Relaxed structures from a DFT study of interstitial C in ZnO (P63mc)

They can include metastable forms and reference structures, such as a clean host or a free molecule. Learned potentials proposed many of the starting structures, and made any amorphous part.

A periodic cell (CO36Zn36, charge +3, atomic moments summing to 0.7 μB), relaxed in r2SCAN:
73
Lattice="9.7064 0 0 4.8532 8.406 0 0 0 10.4233" pbc="T T T"
O 4.729 6.289 0.056
Zn 6.531 7.467 0.127
C 4.096 5.887 1.217
O 13.221 6.935 1.873
O 9.82 7.502 1.946
O 3.303 1.918 1.952
O 9.734 1.859 1.959
O 6.455 1.956 1.963
O 11.312 4.63 1.969
O 8.09 4.714 1.961
O 4.728 5.002 2.017
O 6.57 7.534 2.083
Zn 4.875 0.939 2.604
Zn 1.684 1.035 2.619
Zn 9.69 3.745 2.592
Zn 6.496 3.823 2.574
Zn 11.299 6.462 2.619
Zn 8.22 6.568 2.608
Zn 8.087 1.268 2.694
Zn 3.168 3.708 2.655
Zn 5.177 6.849 3.164
O 6.454 3.765 4.538
O 4.87 0.932 4.559
O 8.105 0.932 4.576
O 1.621 0.953 4.583
O 3.253 3.745 4.603
O 9.693 3.713 4.555
O 8.132 6.547 4.569
O 11.353 6.539 4.555
O 4.887 6.556 5.009
Zn 3.262 1.855 5.2
Zn 6.457 1.882 5.19
Zn 8.113 4.688 5.185
Zn 11.293 4.664 5.175
Zn 9.742 7.485 5.21
Zn 9.739 1.883 5.262
Zn 4.859 4.569 5.304
Zn 12.84 7.531 5.287
Zn 6.686 7.583 5.338
O 6.47 1.826 7.147
O 8.126 4.69 7.147
O 11.286 4.663 7.128
O 3.227 1.791 7.159
O 9.726 1.855 7.216
O 9.697 7.465 7.173
Zn 4.866 6.547 7.337
O 6.521 7.473 7.29
O 12.903 7.479 7.291
O 4.857 4.611 7.389
Zn 3.099 3.635 7.698
Zn 6.614 3.66 7.729
Zn 4.853 0.911 7.805
Zn 8.096 0.98 7.81
Zn 9.702 3.728 7.818
Zn 11.259 6.486 7.784
Zn 1.616 0.934 7.889
Zn 8.132 6.513 7.866
O 3.153 3.639 9.692
O 6.581 3.692 9.733
Zn 4.861 4.445 9.689
O 1.599 0.858 9.85
O 4.868 0.925 9.779
O 8.117 0.982 9.804
O 9.727 3.737 9.783
O 8.06 6.536 9.829
O 11.293 6.495 9.768
Zn 12.808 7.565 10.146
Zn 3.235 1.813 10.405
Zn 6.457 1.86 10.412
Zn 9.749 1.897 10.41
Zn 11.344 4.64 10.422
Zn 8.139 4.673 10.416
Zn 9.695 7.471 10.4

A periodic cell (CO36Zn36, charge +3, net moment 1 μB), relaxed in DD-RSH-CAM:
73
Lattice="9.7064 0 0 4.8532 8.406 0 0 0 10.4233" pbc="T T T"
O 8.364 0.951 0.075
Zn 6.44 1.931 0.156
C 9.036 0.598 1.216
O 13.272 7.993 1.87
O 9.473 1.588 2.012
O 3.154 1.893 1.966
O 11.245 4.62 1.965
O 8.052 4.651 1.969
O 4.776 4.752 1.96
O 6.51 7.479 1.976
O 9.687 7.492 1.968
O 6.365 1.922 2.112
Zn 4.732 0.94 2.621
Zn 9.614 3.717 2.578
Zn 3.211 3.752 2.598
Zn 6.385 3.829 2.622
Zn 8.076 6.519 2.594
Zn 4.935 6.561 2.619
Zn 1.66 0.885 2.653
Zn 11.023 6.373 2.688
Zn 7.691 1.065 3.135
O 9.697 3.705 4.541
O 1.61 0.947 4.605
O 4.843 0.94 4.584
O 3.236 3.752 4.559
O 6.444 3.768 4.584
O 8.116 6.538 4.558
O 4.838 6.562 4.56
O 11.322 6.551 4.563
O 8.05 0.955 4.982
Zn 3.241 1.9 5.202
Zn 4.831 4.696 5.219
Zn 8.069 4.683 5.188
Zn 11.328 4.652 5.181
Zn 6.493 7.452 5.177
Zn 9.684 7.5 5.245
Zn 9.788 1.913 5.282
Zn 6.279 1.997 5.34
Zn 12.942 7.359 5.28
O 11.344 4.688 7.141
O 6.488 7.451 7.133
O 3.292 1.893 7.164
O 4.861 4.668 7.185
O 8.057 4.693 7.153
O 9.702 7.496 7.207
Zn 8.064 0.937 7.276
O 6.443 1.907 7.283
O 12.946 7.439 7.28
O 9.738 1.891 7.374
Zn 1.755 0.872 7.713
Zn 9.695 3.88 7.729
Zn 3.246 3.748 7.803
Zn 4.918 6.513 7.788
Zn 8.089 6.543 7.816
Zn 11.276 6.524 7.799
Zn 4.852 0.937 7.886
Zn 6.471 3.779 7.867
O 1.739 0.918 9.697
Zn 9.884 1.966 9.682
O 9.703 3.829 9.724
O 6.494 3.716 9.842
O 3.239 3.756 9.786
O 4.903 6.53 9.771
O 11.304 6.545 9.8
O 8.089 6.556 9.79
O 4.931 0.958 9.858
Zn 12.952 7.329 10.149
Zn 3.279 1.896 10.412
Zn 4.864 4.663 10.405
Zn 8.081 4.705 10.414
Zn 11.335 4.664 10.402
Zn 6.488 7.505 10.421
Zn 9.682 7.491 10.412
